Relaxed structures: La2Y2Lu2O9

A uniaxial stress strained La2Y2Lu2O9 along [0001]. Positive strain is tensile. The atoms and the rest of the lattice relaxed, so that the only stress is the imposed one.

La2Y2Lu2O9 (P3m1), -2.4% uniaxial strain along [0001], relaxed in r2SCAN:
{"group": "P3m1", "cell": {"a": 3.75, "c": 17.29}, "sites": [["La", "1a", 0, 0, 0.583], ["La", "1b", "1/3", "2/3", 0.0809], ["Lu", "1a", 0, 0, 0.2524], ["Lu", "1a", 0, 0, 0.9136], ["O", "1a", 0, 0, 0.1254], ["O", "1a", 0, 0, 0.442], ["O", "1a", 0, 0, 0.7881], ["O", "1b", "1/3", "2/3", 0.2247], ["O", "1b", "1/3", "2/3", 0.5417], ["O", "1b", "1/3", "2/3", 0.8857], ["O", "1c", "2/3", "1/3", 0.3311], ["O", "1c", "2/3", "1/3", 0.6749], ["O", "1c", "2/3", "1/3", 0.9944], ["Y", "1b", "1/3", "2/3", 0.4078], ["Y", "1b", "1/3", "2/3", 0.7543]]}

La2Y2Lu2O9 (P3m1), -2.4% uniaxial strain along [0001], relaxed in PBE:
{"group": "P3m1", "cell": {"a": 3.767, "c": 17.452}, "sites": [["La", "1a", 0, 0, 0.583], ["La", "1b", "1/3", "2/3", 0.0811], ["Lu", "1a", 0, 0, 0.252], ["Lu", "1a", 0, 0, 0.9133], ["O", "1a", 0, 0, 0.1249], ["O", "1a", 0, 0, 0.4429], ["O", "1a", 0, 0, 0.7877], ["O", "1b", "1/3", "2/3", 0.2239], ["O", "1b", "1/3", "2/3", 0.5422], ["O", "1b", "1/3", "2/3", 0.885], ["O", "1c", "2/3", "1/3", 0.3316], ["O", "1c", "2/3", "1/3", 0.6744], ["O", "1c", "2/3", "1/3", 0.9948], ["Y", "1b", "1/3", "2/3", 0.409], ["Y", "1b", "1/3", "2/3", 0.7542]]}

La2Y2Lu2O9 (P3m1), -1.2% uniaxial strain along [0001], relaxed in r2SCAN:
{"group": "P3m1", "cell": {"a": 3.738, "c": 17.503}, "sites": [["La", "1a", 0, 0, 0.583], ["La", "1b", "1/3", "2/3", 0.0809], ["Lu", "1a", 0, 0, 0.2519], ["Lu", "1a", 0, 0, 0.9133], ["O", "1a", 0, 0, 0.1256], ["O", "1a", 0, 0, 0.4427], ["O", "1a", 0, 0, 0.7886], ["O", "1b", "1/3", "2/3", 0.224], ["O", "1b", "1/3", "2/3", 0.5415], ["O", "1b", "1/3", "2/3", 0.8852], ["O", "1c", "2/3", "1/3", 0.3311], ["O", "1c", "2/3", "1/3", 0.6751], ["O", "1c", "2/3", "1/3", 0.9943], ["Y", "1b", "1/3", "2/3", 0.4083], ["Y", "1b", "1/3", "2/3", 0.7545]]}

La2Y2Lu2O9 (P3m1), -1.2% uniaxial strain along [0001], relaxed in PBE:
{"group": "P3m1", "cell": {"a": 3.755, "c": 17.667}, "sites": [["La", "1a", 0, 0, 0.583], ["La", "1b", "1/3", "2/3", 0.081], ["Lu", "1a", 0, 0, 0.2515], ["Lu", "1a", 0, 0, 0.9129], ["O", "1a", 0, 0, 0.1251], ["O", "1a", 0, 0, 0.4435], ["O", "1a", 0, 0, 0.7882], ["O", "1b", "1/3", "2/3", 0.2232], ["O", "1b", "1/3", "2/3", 0.5421], ["O", "1b", "1/3", "2/3", 0.8845], ["O", "1c", "2/3", "1/3", 0.3317], ["O", "1c", "2/3", "1/3", 0.6745], ["O", "1c", "2/3", "1/3", 0.9948], ["Y", "1b", "1/3", "2/3", 0.4094], ["Y", "1b", "1/3", "2/3", 0.7544]]}

La2Y2Lu2O9 (P3m1), +1.2% uniaxial strain along [0001], relaxed in r2SCAN:
{"group": "P3m1", "cell": {"a": 3.715, "c": 17.928}, "sites": [["La", "1a", 0, 0, 0.583], ["La", "1b", "1/3", "2/3", 0.0808], ["Lu", "1a", 0, 0, 0.251], ["Lu", "1a", 0, 0, 0.9127], ["O", "1a", 0, 0, 0.1259], ["O", "1a", 0, 0, 0.4439], ["O", "1a", 0, 0, 0.7895], ["O", "1b", "1/3", "2/3", 0.2227], ["O", "1b", "1/3", "2/3", 0.5414], ["O", "1b", "1/3", "2/3", 0.8843], ["O", "1c", "2/3", "1/3", 0.3312], ["O", "1c", "2/3", "1/3", 0.6754], ["O", "1c", "2/3", "1/3", 0.9942], ["Y", "1b", "1/3", "2/3", 0.409], ["Y", "1b", "1/3", "2/3", 0.7549]]}

La2Y2Lu2O9 (P3m1), +1.2% uniaxial strain along [0001], relaxed in PBE:
{"group": "P3m1", "cell": {"a": 3.732, "c": 18.096}, "sites": [["La", "1a", 0, 0, 0.5831], ["La", "1b", "1/3", "2/3", 0.0809], ["Lu", "1a", 0, 0, 0.2507], ["Lu", "1a", 0, 0, 0.9124], ["O", "1a", 0, 0, 0.1253], ["O", "1a", 0, 0, 0.4446], ["O", "1a", 0, 0, 0.789], ["O", "1b", "1/3", "2/3", 0.2222], ["O", "1b", "1/3", "2/3", 0.542], ["O", "1b", "1/3", "2/3", 0.8837], ["O", "1c", "2/3", "1/3", 0.3318], ["O", "1c", "2/3", "1/3", 0.6749], ["O", "1c", "2/3", "1/3", 0.9947], ["Y", "1b", "1/3", "2/3", 0.41], ["Y", "1b", "1/3", "2/3", 0.7547]]}

La2Y2Lu2O9 (P3m1), +2.4% uniaxial strain along [0001], relaxed in r2SCAN:
{"group": "P3m1", "cell": {"a": 3.704, "c": 18.14}, "sites": [["La", "1a", 0, 0, 0.5831], ["La", "1b", "1/3", "2/3", 0.0807], ["Lu", "1a", 0, 0, 0.2506], ["Lu", "1a", 0, 0, 0.9125], ["O", "1a", 0, 0, 0.126], ["O", "1a", 0, 0, 0.4443], ["O", "1a", 0, 0, 0.7899], ["O", "1b", "1/3", "2/3", 0.2223], ["O", "1b", "1/3", "2/3", 0.5414], ["O", "1b", "1/3", "2/3", 0.884], ["O", "1c", "2/3", "1/3", 0.3313], ["O", "1c", "2/3", "1/3", 0.6756], ["O", "1c", "2/3", "1/3", 0.9942], ["Y", "1b", "1/3", "2/3", 0.4092], ["Y", "1b", "1/3", "2/3", 0.7551]]}

La2Y2Lu2O9 (P3m1), +2.4% uniaxial strain along [0001], relaxed in PBE:
{"group": "P3m1", "cell": {"a": 3.721, "c": 18.311}, "sites": [["La", "1a", 0, 0, 0.5832], ["La", "1b", "1/3", "2/3", 0.0807], ["Lu", "1a", 0, 0, 0.2504], ["Lu", "1a", 0, 0, 0.9121], ["O", "1a", 0, 0, 0.1253], ["O", "1a", 0, 0, 0.4449], ["O", "1a", 0, 0, 0.7894], ["O", "1b", "1/3", "2/3", 0.2218], ["O", "1b", "1/3", "2/3", 0.5422], ["O", "1b", "1/3", "2/3", 0.8834], ["O", "1c", "2/3", "1/3", 0.3319], ["O", "1c", "2/3", "1/3", 0.6751], ["O", "1c", "2/3", "1/3", 0.9946], ["Y", "1b", "1/3", "2/3", 0.4101], ["Y", "1b", "1/3", "2/3", 0.7549]]}

La2Y2Lu2O9 (P3m1), +2.4% uniaxial strain along [0001], other dimensions held, relaxed in r2SCAN:
{"group": "P3m1", "cell": {"a": 3.726, "c": 18.14}, "sites": [["La", "1a", 0, 0, 0.5828], ["La", "1b", "1/3", "2/3", 0.0809], ["Lu", "1a", 0, 0, 0.2504], ["Lu", "1a", 0, 0, 0.9123], ["O", "1a", 0, 0, 0.1258], ["O", "1a", 0, 0, 0.4442], ["O", "1a", 0, 0, 0.7898], ["O", "1b", "1/3", "2/3", 0.2224], ["O", "1b", "1/3", "2/3", 0.5417], ["O", "1b", "1/3", "2/3", 0.884], ["O", "1c", "2/3", "1/3", 0.3313], ["O", "1c", "2/3", "1/3", 0.6756], ["O", "1c", "2/3", "1/3", 0.9944], ["Y", "1b", "1/3", "2/3", 0.4093], ["Y", "1b", "1/3", "2/3", 0.7552]]}

La2Y2Lu2O9 (P3m1), +2.4% uniaxial strain along [0001], other dimensions held, relaxed in PBE:
{"group": "P3m1", "cell": {"a": 3.743, "c": 18.311}, "sites": [["La", "1a", 0, 0, 0.5829], ["La", "1b", "1/3", "2/3", 0.0809], ["Lu", "1a", 0, 0, 0.2501], ["Lu", "1a", 0, 0, 0.9119], ["O", "1a", 0, 0, 0.1252], ["O", "1a", 0, 0, 0.4448], ["O", "1a", 0, 0, 0.7893], ["O", "1b", "1/3", "2/3", 0.2219], ["O", "1b", "1/3", "2/3", 0.5424], ["O", "1b", "1/3", "2/3", 0.8834], ["O", "1c", "2/3", "1/3", 0.3319], ["O", "1c", "2/3", "1/3", 0.6752], ["O", "1c", "2/3", "1/3", 0.9948], ["Y", "1b", "1/3", "2/3", 0.4102], ["Y", "1b", "1/3", "2/3", 0.755]]}
